Magnetic moments of NaFeP2O7 (P21)

The starting structure is Materials Project mp-752506.

Method
VASP relaxed the atoms and the lattice in PBE+U, with PBE PAW potentials (O, Na_pv, P, Fe_pv), a 520 eV cutoff, Gaussian smearing of 0.05 eV, U = 5.3 eV on Fe d and 5×3×3 k-points along the computed cell's own vectors. r2SCAN was run once at that geometry, with no U, from the same starting spins. The spins are collinear and spin–orbit coupling is left out, so no moment has an orbital part. An atom's moment is the part within a sphere round it, so the atoms' moments needn't add up to the cell's. In a test, such moments on V to Ni lay typically 0.2 to 0.4 μB from measured ordered moments. In a test, a search of spin orders like the one below ended with antiparallel spins for three in four known antiferromagnets, and with parallel ones for seven in eight ferromagnets.

Computing times, on virtual CPUs of a shared Intel Xeon server
Method | k-points | Work | Runs | Total CPU time
PBE+U (VASP) | 5×3×3 | 1 cell of 22 atoms, relaxed | 5 | 54 min
r2SCAN (VASP) | 5×3×3 | 1 cell of 22 atoms, fixed geometry | 1 | 34 min
A total includes any relaxation, mostly from another method's geometry, and further runs for band edges, spin states, other properties or references, whose cells and meshes can differ.

The PBE+U formation energy is against the pure elements, each relaxed by the same method but with no U on Fe. It includes the fitted corrections of Wang et al. (2021) that the Materials Project uses: −0.687 eV for each O and −2.256 eV for each Fe. In a test on known compounds, such values lay typically 0.05 eV per atom from measured enthalpies, and over 0.18 in one case of ten. It doesn't show whether the crystal is stable against other compounds.

Structure
The crystal is monoclinic (P21). Its 22-atom cell in extended XYZ format, in Å:
22
Lattice="4.9035 0 0.0104 0 8.2323 0 -2.0935 0 6.8446" pbc="T T T"
O 0.869 5.71 4.629
O 1.94 1.593 2.226
O 0.487 2.808 3.896
O 2.323 6.925 2.959
O 1.581 7.716 0.344
O 1.229 3.599 6.511
O -0.939 5.219 6.837
O 3.749 1.102 0.018
O -1.408 2.561 5.902
O 4.218 6.678 0.952
O 3.203 4.833 4.062
O -0.393 0.716 2.793
O 2.923 7.024 5.375
O -0.113 2.908 1.48
Na -0.22 0.656 5.217
Na 3.03 4.772 1.638
P 0.554 6.626 0.05
P 2.256 2.51 6.805
P 0.518 1.949 2.635
P 2.292 6.066 4.22
Fe 3.04 0.009 1.622
Fe -0.231 4.126 5.233

Spin moments in μB, in the same order of atoms:
PBE+U: −0.06 0.06 −0.05 0.05 0.06 −0.06 −0.05 0.05 −0.06 0.06 −0.07 0.07 0.00 0.00 0.00 0.00 0.01 −0.01 0.00 0.00 4.38 −4.38
r2SCAN: −0.08 0.08 −0.07 0.07 0.08 −0.08 −0.07 0.07 −0.07 0.07 −0.09 0.09 0.00 0.00 0.00 0.00 0.01 −0.01 0.00 0.00 4.23 −4.23

Results
Net spin moment of the 22-atom cell: PBE+U gives 0.00 μB, r2SCAN gives 0.00 μB
Formation energy: PBE+U gives −2.517 eV/atom
Volume: PBE+U gives 12.57 Å³ per atom

In PBE+U the state given has antiparallel spins that cancel, and a gap at the computed k-points. Its spins started with sizes of 5 μB on Fe. The crystal was first relaxed from a start with parallel spins, and one other pattern of signs was then tried at that geometry. That lay 13 meV per atom of Fe below the first state, so it was relaxed in its turn and is the one given. The first had parallel spins, with a net moment of 10.00 μB for this cell. An order that wasn't tried may lie lower. The relaxation kept the symmetry of the atoms and their starting spins. Any distortions of under 0.02 Å were then averaged out.